Relaxed structures: PdZrMoSe6

Sheets with different numbers of layers were taken from layered PdZrMoSe6, stacked as in the bulk. Each sheet stands free in vacuum, and its atoms and in-plane lattice relaxed.

PdZrMoSe6 (Cm), relaxed in rVV10:
{"group": "Cm", "cell": {"a": 12.478, "b": 3.456, "c": 10.571, "beta": 115.28}, "sites": [["Mo", "2a", 0.3223, 0, 0.7141], ["Pd", "2a", 0.4954, 0.5, 0.9961], ["Se", "2a", 0.1639, 0.5, 0.5522], ["Se", "2a", 0.2183, 0, 0.112], ["Se", "2a", 0.2765, 0.5, 0.8692], ["Se", "2a", 0.3499, 0, 0.4718], ["Se", "2a", 0.4932, 0.5, 0.76], ["Se", "2a", 0.4993, 0.5, 0.2375], ["Zr", "2a", 0.1811, 0.5, 0.2871]]}

A sheet of PdZrMoSe6 (Cm), 1 layer, relaxed in r2SCAN+D3(BJ):
9
Lattice="9.6341 -0.0085 0 -0.5941 3.3394 0 0 0 16.9382" pbc="T T F"
Se 1.51 0.269 6.537
Se 7.107 2.987 6.98
Se 4.418 0.786 7.094
Mo 2.436 2.156 8.009
Pd 0.039 0.007 8.445
Zr 6.6 1.174 8.888
Se 2.003 0.356 9.818
Se 4.392 2.504 9.798
Se 7.655 3.085 10.459

A sheet of PdZrMoSe6 (Cm), 1 layer, relaxed in rVV10:
9
Lattice="9.7495 0.0001 0 -0.5982 3.3624 0 0 0 16.9382" pbc="T T F"
Se 1.526 0.271 6.495
Se 7.183 3.012 6.937
Se 4.489 0.799 7.05
Mo 2.461 2.172 8.014
Pd 0.032 0.006 8.448
Zr 6.685 1.189 8.88
Se 4.454 2.527 9.836
Se 2.031 0.361 9.857
Se 7.745 3.112 10.513

A sheet of PdZrMoSe6 (Cm), 2 layers, relaxed in r2SCAN+D3(BJ):
18
Lattice="9.6694 -0.0068 0 -0.5957 3.3483 0 0 0 23.0813" pbc="T T F"
Se 1.534 0.273 6.55
Se 7.139 2.997 7.007
Se 4.44 0.79 7.116
Mo 2.456 2.164 8.021
Pd 0.052 0.009 8.449
Zr 6.614 1.177 8.909
Se 2.018 0.359 9.824
Se 4.405 2.511 9.822
Se 7.683 3.094 10.432
Se 0.183 1.76 12.675
Se 6.343 1.128 13.127
Se 3.056 2.271 13.228
Mo 1.678 0.299 14.157
Pd 8.342 1.484 14.552
Zr 5.245 2.66 15.028
Se 3.64 0.648 15.933
Se 0.63 1.839 15.949
Se 6.923 1.232 16.569

A sheet of PdZrMoSe6 (Cm), 2 layers, relaxed in rVV10:
18
Lattice="9.8046 -0.0005 0 -0.6018 3.3827 0 0 0 23.0813" pbc="T T F"
Se 1.545 0.275 6.464
Se 7.22 3.029 6.92
Se 4.504 0.801 7.038
Mo 2.474 2.185 7.981
Pd 0.035 0.006 8.404
Zr 6.705 1.193 8.857
Se 2.036 0.362 9.817
Se 4.464 2.539 9.815
Se 7.771 3.128 10.433
Se 0.193 1.779 12.68
Se 6.432 1.144 13.137
Se 3.124 2.301 13.231
Mo 1.712 0.305 14.196
Pd 8.463 1.506 14.604
Zr 5.339 2.695 15.071
Se 3.711 0.66 16.009
Se 0.658 1.862 16.025
Se 7.025 1.25 16.666
